Computed properties of NaAuSe2 (C2/m)

This crystal was derived from NaAuO2 (C2/m) by replacing O by Se.

We optimised the atoms and lattice with plane-wave PBEsol in VASP, keeping the symmetry. For comparison we relaxed it with the machine-learned potential PET-OMAD-S.

Computing times, on virtual CPUs of a shared Intel Xeon server
Method | k-points | One run
PBEsol (VASP) | 12×12×6 | 2.7 min on 1 CPU
HSE06 (VASP) | 12×12×6 | 60 min on 16 CPUs
PET-OMAD-S | n/a | under 1 s on 1 CPU
One run is the wall time to compute the 4-atom cell from scratch, at fixed geometry with those k-points, plus any analysis of its bands, orbitals and charges, which differs between methods. HSE06 (VASP) takes its exact exchange from every second k-point along each axis.

The cell's proportions changed by 36% as it relaxed. The density of states is a broadened average over interpolated bands, and can be 20% or more from the value at the Fermi level itself.

{"space_group": "C2/m (No. 12)", "abc_angstrom": [9.525, 3.781, 6.894], "angles": [90, 123.73, 90], "sites": [["Se", "4i", 0.3717, 0, 0.2174], ["Na", "2a", 0, 0, 0], ["Au", "2c", 0, 0, 0.5]]}

At 0 K, PBEsol finds no imaginary vibration at the zone centre.

Formation energy (eV/atom): PBEsol gives −0.475
Volume per atom (Å³): PBEsol gives 25.81, PET-OMAD-S gives 25.60
Bulk modulus (GPa): PBEsol gives 34, PET-OMAD-S gives 29
Density of states at E_F (states/eV per atom): PBEsol gives 0.13
Shear modulus (GPa): PBEsol gives 13, PET-OMAD-S gives 11
Debye temperature from elasticity (K): PBEsol gives 163, PET-OMAD-S gives 152
Highest phonon at Γ (cm⁻¹): PBEsol gives 219, PET-OMAD-S gives 217

It has no band gap in PBEsol. It has none in HSE06 either. Local-orbital vdW-DF in the program SIESTA disagrees on the volume per atom, giving 28.64 Å³. TM in the program VASP has no result, as it relaxes the crystal to another structure.